Relaxed structures: HfZr4Cu

In HfZr4Cu, a fraction x of the Cu atoms was replaced by Au. Every composition used one cell of 12 atoms with 2 of these sites, and the atoms and the lattice relaxed.

HfZr4Cu (P4/mmm), relaxed in SOGGA (VASP):
{"group": "P4/mmm", "cell": {"a": 3.141, "c": 12.28}, "sites": [["Cu", "1d", 0.5, 0.5, 0.5], ["Hf", "1a", 0, 0, 0], ["Zr", "2g", 0, 0, 0.3603], ["Zr", "2h", 0.5, 0.5, 0.1792]]}

HfZr4Cu (P4/mmm), relaxed in r2SCAN+SOC (our DFT code):
{"group": "P4/mmm", "cell": {"a": 3.201, "c": 12.383}, "sites": [["Cu", "1d", 0.5, 0.5, 0.5], ["Hf", "1a", 0, 0, 0], ["Zr", "2g", 0, 0, 0.3612], ["Zr", "2h", 0.5, 0.5, 0.1805]]}

Hf2Zr8CuAu (I4/mmm), relaxed in PBEsol (our DFT code):
{"group": "I4/mmm", "cell": {"a": 4.453, "c": 25.138}, "sites": [["Au", "2b", 0, 0, 0.5], ["Cu", "2a", 0, 0, 0], ["Hf", "4d", 0, 0.5, 0.25], ["Zr", "4e", 0, 0, 0.1624], ["Zr", "4e", 0, 0, 0.3371], ["Zr", "8g", 0, 0.5, 0.0736]]}

Hf2Zr8CuAu (I4/mmm), relaxed in SOGGA (VASP):
{"group": "I4/mmm", "cell": {"a": 4.442, "c": 25.105}, "sites": [["Au", "2b", 0, 0, 0.5], ["Cu", "2a", 0, 0, 0], ["Hf", "4d", 0, 0.5, 0.25], ["Zr", "4e", 0, 0, 0.1624], ["Zr", "4e", 0, 0, 0.3372], ["Zr", "8g", 0, 0.5, 0.0735]]}

Hf2Zr8CuAu (I4/mmm), relaxed in r2SCAN+SOC (our DFT code):
{"group": "I4/mmm", "cell": {"a": 4.535, "c": 25.227}, "sites": [["Au", "2b", 0, 0, 0.5], ["Cu", "2a", 0, 0, 0], ["Hf", "4d", 0, 0.5, 0.25], ["Zr", "4e", 0, 0, 0.1613], ["Zr", "4e", 0, 0, 0.3379], ["Zr", "8g", 0, 0.5, 0.0728]]}

Hf2Zr8CuAu (I4/mmm), relaxed in HSE06 (our DFT code):
{"group": "I4/mmm", "cell": {"a": 4.547, "c": 25.3}, "sites": [["Au", "2b", 0, 0, 0.5], ["Cu", "2a", 0, 0, 0], ["Hf", "4d", 0, 0.5, 0.25], ["Zr", "4e", 0, 0, 0.1603], ["Zr", "4e", 0, 0, 0.3388], ["Zr", "8g", 0, 0.5, 0.0733]]}

HfZr4Au (P4/mmm), relaxed in SOGGA (VASP):
{"group": "P4/mmm", "cell": {"a": 3.158, "c": 12.634}, "sites": [["Au", "1d", 0.5, 0.5, 0.5], ["Hf", "1a", 0, 0, 0], ["Zr", "2g", 0, 0, 0.3481], ["Zr", "2h", 0.5, 0.5, 0.1719]]}

HfZr4Au (P4/mmm), relaxed in r2SCAN+SOC (our DFT code):
{"group": "P4/mmm", "cell": {"a": 3.224, "c": 12.698}, "sites": [["Au", "1d", 0.5, 0.5, 0.5], ["Hf", "1a", 0, 0, 0], ["Zr", "2g", 0, 0, 0.3498], ["Zr", "2h", 0.5, 0.5, 0.174]]}
